Computed properties of BiMoN3 (Ama2)

This crystal was derived from YMoN3 (Ama2) by replacing Y by Bi.

Structure relaxed by r2SCAN in the program VASP. Also run on that structure: G0W0@r2SCAN (VASP). Relaxed separately: PBEsol (VASP).

Computing times, on virtual CPUs of a shared Intel Xeon server
Method | k-points | One run
r2SCAN (VASP) | 7×5×5 | 4.6 min on 2 CPUs
PBEsol (VASP) | 7×5×5 | 3.3 min on 1 CPU
rSCAN (VASP) | 7×5×5 | 4 min on 2 CPUs
DD-r2SCANH (VASP) | 4×3×3 | 4.9 min on 16 CPUs
HSE06 (VASP) | 4×3×3 | 10 min on 16 CPUs
G0W0@r2SCAN (VASP) | 4×3×3 | 20 min on 16 CPUs
evGW0@r2SCAN (VASP) | 3×2×2 | 16 min on 16 CPUs
One run is the wall time to compute the 10-atom cell from scratch, at fixed geometry with those k-points, plus any analysis of its bands, orbitals and charges, which differs between methods. One run of DD-r2SCANH (VASP) leaves out the run for its permittivity. Semilocal runs correct the energies, forces and stresses of HSE06 (VASP) for a coarse k-mesh, and a single run's time leaves them out.

The G0W0@r2SCAN k-mesh misses a band edge, which was reached by a step of 0.23 eV along the r2SCAN bands. Spin-orbit coupling is left out of the properties listed below, though the crystal holds Bi. Optical values are for the mean permittivity over polarisations, from direct transitions, broadened by 0.1 eV or more, and lack excitons, local fields and phonons. They have a k-mesh of their own (10×8×8), which can leave them a few per cent off. For G0W0@r2SCAN they come from the transitions of r2SCAN, all moved by the difference between the direct gaps, which can jump by a few tenths of an eV where that gap changes its k-point or its bands. The onset of absorption is not the band gap. In tests on known crystals, it was typically 23% too low in PBEsol and 8% too low in r2SCAN.

The crystal is orthorhombic (Ama2). Its primitive cell in extended XYZ format, in Å:
10
Lattice="3.7811 0 0 0 7.2255 2.8623 0 -7.2255 2.8623" pbc="T T T"
N 2.836 0.776 2.177
N 0.945 -0.776 2.177
N 2.836 -2.865 1.56
N 0.945 2.865 1.56
N 2.836 -1.764 4.319
N 0.945 1.764 4.319
Bi 2.836 -4.785 2.748
Bi 0.945 4.785 2.748
Mo 2.836 -1.281 2.597
Mo 0.945 1.281 2.597

At 0 K, the machine-learned potential PET-OMAD-S finds no imaginary vibration in a supercell of 20 atoms. In r2SCAN it is unstable against its elements.

Property | r2SCAN | G0W0@r2SCAN | PBEsol
Band gap (eV) | 0.83 | 1.19 | 0.54
Formation energy (eV/atom) | 0.036 | n/a | 0.031
Volume per atom (Å³) | 15.64 | n/a | 15.34
Onset of strong absorption (10 per μm), in eV | 1.55 | 1.90 | 1.30

In r2SCAN the gap is indirect; the conduction edge is mainly Mo d. In GPAW, PBEsol gives a formation energy of 0.078 eV/atom (while in VASP it gives 0.031 eV/atom). The self-consistent evGW0@r2SCAN in the program VASP gives a band gap of 1.26 eV. Local-orbital WC in the program SIESTA disagrees on the formation energy, giving −0.156 eV/atom. LDA in the program GPAW disagrees on the formation energy, giving −0.128 eV/atom.